Crystal record: KMn8O13 (R-3)

The starting structure is that of NaTi8O13 (R-3), with Ti replaced by Mn, and Na replaced by K.

Method
VASP relaxed the atoms and the lattice in PBE+U, with PBE PAW potentials (O, K_sv, Mn_pv), a 520 eV cutoff, Gaussian smearing of 0.05 eV, U = 3.9 eV on Mn d and 4×4×4 k-points along the computed cell's own vectors. r2SCAN was run once at that geometry, with no U, from the same starting spins. The spins are collinear and spin–orbit coupling is left out, so no moment has an orbital part. An atom's moment is the part within a sphere round it, so the atoms' moments needn't add up to the cell's. In a test, such moments on V to Ni lay typically 0.2 to 0.4 μB from measured ordered moments. In a test, a search of spin orders like the one below ended with antiparallel spins for three in four known antiferromagnets, and with parallel ones for seven in eight ferromagnets.

Computing times, on virtual CPUs of a shared Intel Xeon server
Method | k-points | Work | Runs | Total CPU time
PBE+U (VASP) | 4×4×4 | 1 cell of 22 atoms, relaxed | 5 | 2.3 h
r2SCAN (VASP) | 4×4×4 | 1 cell of 22 atoms, fixed geometry | 1 | 53 min
A total includes any relaxation, mostly from another method's geometry, and further runs for band edges, spin states, other properties or references, whose cells and meshes can differ.

In a metal, r2SCAN tends to overstate moments. The PBE+U formation energy is against the pure elements, each relaxed by the same method but with no U on Mn. It includes the fitted corrections of Wang et al. (2021) that the Materials Project uses: −0.687 eV for each O and −1.668 eV for each Mn. In a test on known compounds, such values lay typically 0.05 eV per atom from measured enthalpies, and over 0.18 in one case of ten. It doesn't show whether the crystal is stable against other compounds.

Structure
The crystal is trigonal, R-3 (No. 148, hexagonal axes), with a = 7.837 Å, c = 14.372 Å. These and the sites are of the conventional cell, and the computed one has 22 atoms.

Element | Site | Position | Spin moment in PBE+U (μB) | Spin moment in r2SCAN (μB)
O | 3a | 0, 0, 0 | 0.00 | 0.07
O | 18f | 0.4237, 0.2271, 0.0030 | −0.11 | −0.01
O | 18f | 0.1742, 0.2152, 0.1689 | −0.08 | 0.01
K | 3b | 0, 0, 1/2 | 0.00 | 0.00
Mn | 18f | 0.2447, 0.0163, 0.0838 | 4.04 | 3.87
Mn | 6c | 0, 0, 0.2599 | 3.56 | 3.36

Results
Net spin moment of the 22-atom cell: PBE+U gives 31.00 μB, r2SCAN gives 30.99 μB
Formation energy: PBE+U gives −1.953 eV/atom
Volume: PBE+U gives 11.58 Å³ per atom

In PBE+U the state given has parallel spins, and no gap or one of under 0.1 eV. Its spins started with sizes of 5 μB on Mn. The crystal was first relaxed from a start with parallel spins, and two other patterns of signs were then tried at that geometry. The first state is the one given. The nearest other had antiparallel spins that cancel, and lay 114 meV per atom of Mn above it. An order that wasn't tried may lie lower. The relaxation kept the symmetry of the atoms and their starting spins. Any distortions of under 0.02 Å were then averaged out.